Tetragonal Sc2Rh4Pt2B from first principles

The starting structure is a calculated one from the Alexandria database (agm004567046).

Method
We optimised the atoms and lattice with plane-wave r2SCAN in our DFT code, keeping the symmetry. We then ran the hybrid HSE06 (our DFT code) on the result. For comparison we relaxed it with PBEsol (our DFT code) and the machine-learned potential SevenNet-0.

Computing times, on virtual CPUs of a shared AMD EPYC server
Method | k-points | One run
r2SCAN (our DFT code) | 7×7×7 | 46 s on 1 CPU
r2SCAN (VASP) | 7×7×7 | not given
PBEsol (our DFT code) | 7×7×7 | 31 s on 1 CPU
r2SCAN+SOC (our DFT code) | 7×7×7 | 56 s on 2 CPUs
HSE06 (our DFT code) | 7×7×7 | 46 s on 8 CPUs
HISS (our DFT code) | 7×7×7 | 46 s on 8 CPUs
SevenNet-0 | n/a | under 1 s on 1 CPU
One run is the wall time to compute the 9-atom cell from scratch, at fixed geometry with those k-points, plus any analysis of its bands, orbitals and charges, which differs between methods.

HSE06 tends to make a metal's bands too wide and its moments too large, so a GGA is often nearer to measurement. The density of states is a broadened average over interpolated bands, and can be 20% or more from the value at the Fermi level itself.

Structure
data_Sc2Rh4Pt2B
_symmetry_space_group_name_H-M 'I4/mmm'
_symmetry_Int_Tables_number 139
_cell_length_a 5.69
_cell_length_b 5.69
_cell_length_c 7.975
_cell_angle_alpha 90
_cell_angle_beta 90
_cell_angle_gamma 90
loop_
_atom_site_label
_atom_site_fract_x
_atom_site_fract_y
_atom_site_fract_z
B1 0 0 0
Sc1 0 0.5 0.25
Rh1 0.2566 0.2566 0
Pt1 0 0 0.2601

Properties
Property | r2SCAN | HSE06 | PBEsol | SevenNet-0
Formation energy (eV/atom) | −0.941 | n/a | −0.886 | −0.862
Volume per atom (Å³) | 14.34 | n/a | 14.10 | 14.94
Bulk modulus (GPa) | n/a | n/a | 224 | 185
Density of states at E_F (states/eV per atom) | 0.70 | 0.58 | 0.70 | n/a
Shear modulus (GPa) | n/a | n/a | 100 | 37
Debye temperature from elasticity (K) | n/a | n/a | 401 | 249
Highest phonon at Γ (cm⁻¹) | n/a | n/a | 672 | 412

It has no band gap in r2SCAN, and the states at the Fermi level are mainly Rh d. It has none in HSE06 or HISS either.

Stability
At 0 K, PBEsol finds no imaginary vibration at the zone centre.